Relaxed structures: Al4Te2SeS

In a sheet of Al4Te2SeS, one S atom in 4 was replaced by P, As or I. All runs used one cell of 32 atoms, in which the atoms and the in-plane lattice relaxed.

P substituting for S in a sheet of Al4Te2SeS, 1 in 4, relaxed in PBEsol (GPAW):
32
Lattice="6.5876 -7.5977 0 6.5876 7.5977 0 0 0 18.0817" pbc="T T F"
P 3.307 1.899 6.432
Se 6.572 -3.792 6.53
Se 6.632 -0.017 6.536
Se 13.159 -0.006 6.53
Se 6.632 3.816 6.536
S 3.307 -1.917 6.678
S 9.895 -1.882 6.678
S 9.877 1.899 6.71
Al 8.883 -3.878 7.532
Al 2.295 0.079 7.532
Al 5.376 1.899 7.536
Al 5.457 -5.698 7.615
Al 5.451 -1.898 7.614
Al 8.84 -0.02 7.637
Al 8.84 3.818 7.637
Al 5.451 5.696 7.614
Al 8.803 -3.774 10.117
Al 2.215 -0.025 10.117
Al 5.507 1.899 10.114
Al 5.49 -5.698 10.188
Al 5.48 -1.898 10.188
Al 8.811 -0.012 10.211
Al 8.811 3.811 10.211
Al 5.48 5.697 10.188
Te 6.619 -3.798 11.634
Te 0.031 -0.001 11.634
Te 6.59 0.012 11.641
Te 3.301 1.899 11.597
Te 6.59 3.787 11.641
Te 3.302 -1.879 11.687
Te 9.889 -1.92 11.687
Te 9.897 1.899 11.684

As substituting for S in a sheet of Al4Te2SeS, 1 in 4, spin-polarized, relaxed in PBEsol (GPAW):
32
Lattice="6.7087 -7.7407 0 6.7087 7.7407 0 0 0 18.0817" pbc="T T F"
Se 6.655 -3.844 6.537
Se 6.793 -0.037 6.545
Se 13.363 -0.026 6.537
Se 6.793 3.907 6.545
S 3.367 -1.983 6.674
S 10.076 -1.887 6.674
As 3.365 1.935 6.707
S 10.073 1.935 6.697
Al 5.54 -5.806 7.63
Al 8.944 -3.778 7.569
Al 5.535 -1.92 7.633
Al 2.235 -0.092 7.569
Al 5.671 1.935 7.562
Al 5.535 5.791 7.633
Al 9.036 0.005 7.651
Al 9.036 3.865 7.651
Al 5.569 -5.806 10.199
Al 8.934 -3.804 10.164
Al 5.574 -1.929 10.2
Al 2.225 -0.066 10.164
Al 8.994 0 10.222
Al 5.659 1.935 10.158
Al 8.994 3.87 10.222
Al 5.574 5.799 10.2
Te 3.361 1.935 11.42
Te 6.71 -3.87 11.558
Te 3.367 -1.928 11.625
Te 10.075 -1.942 11.625
Te 0.001 0 11.558
Te 6.731 -0.005 11.561
Te 10.077 1.935 11.633
Te 6.731 3.876 11.561

I substituting for S in a sheet of Al4Te2SeS, 1 in 4, relaxed in PBEsol (GPAW):
32
Lattice="6.6995 -7.807 0 6.6995 7.807 0 0 0 18.0817" pbc="T T F"
Se 6.635 -3.855 6.495
Se 6.787 -0.044 6.487
Se 13.335 -0.048 6.495
Se 6.787 3.947 6.487
S 3.374 -2.039 6.622
S 10.073 -1.865 6.622
I 3.324 1.952 6.643
S 10.071 1.952 6.724
Al 5.564 -5.855 7.619
Al 5.546 -1.926 7.629
Al 9.022 0.008 7.634
Al 9.022 3.895 7.634
Al 5.546 5.829 7.629
Al 8.753 -3.446 7.699
Al 2.054 -0.458 7.699
Al 5.968 1.952 7.657
Al 5.6 -5.855 10.183
Al 8.898 -3.768 10.211
Al 5.594 -1.941 10.202
Al 2.198 -0.136 10.211
Al 8.945 -0.04 10.201
Al 5.717 1.952 10.193
Al 8.945 3.943 10.201
Al 5.594 5.844 10.202
Te 3.35 1.952 11.314
Te 10.047 1.952 11.532
Te 6.678 -3.907 11.584
Te 3.383 -1.97 11.644
Te 10.082 -1.934 11.644
Te 6.714 -0.015 11.601
Te 13.378 0.003 11.584
Te 6.714 3.918 11.601
